Computed properties of Hf2ZrMoC4 (P4/mmm)

Hf2ZrMoC4 was derived from Hf2ZrTiC4 (P4/mmm; itself made from HfC by substitution) by replacing Ti by Mo.

Method
Structure relaxed by PBEsol in the program VASP. Relaxed separately: the machine-learned potential PET-OMAD-S.

Computing times, on virtual CPUs of a shared server
Method | k-points | One run
PBEsol (VASP) | 11×11×4 | 2 min on 1 CPU
PET-OMAD-S | n/a | under 1 s on 1 CPU
One run is the wall time to compute the 8-atom cell from scratch, at fixed geometry with those k-points, plus any analysis of its bands, orbitals and charges, which differs between methods.

A machine-learned potential finds that this structure, once disturbed, distorts and gains at least 16 meV per atom. The density of states is a broadened average over interpolated bands, and can be 20% or more from the value at the Fermi level itself. The formation energy's elemental references include diamond-cubic C.

Structure
Tetragonal, P4/mmm (No. 123), with a = 3.221 Å, c = 9.070 Å
C 1a (0, 0, 0), 2h (1/2, 1/2, 0.259), 1b (0, 0, 1/2)
Mo 1d (1/2, 1/2, 1/2)
Zr 1c (1/2, 1/2, 0)
Hf 2g (0, 0, 0.255)

Properties
Property | PBEsol | PET-OMAD-S
Formation energy (eV/atom) | −0.707 | −0.713
Volume per atom (Å³) | 11.76 | 11.77
Bulk modulus (GPa) | 271 | 241
Density of states at E_F (states/eV per atom) | 0.42 | n/a
Shear modulus (GPa) | 181 | 155
Debye temperature from elasticity (K) | 603 | 559
Highest phonon at Γ (cm⁻¹) | 700 | 690

It has no band gap in PBEsol, and the states at the Fermi level are mainly Mo d and C p.

Stability
At 0 K, PBEsol finds no imaginary vibration at the zone centre, though PET-OMAD-S finds it unstable, with imaginary vibration in a supercell of 32 atoms (down to 158i cm⁻¹).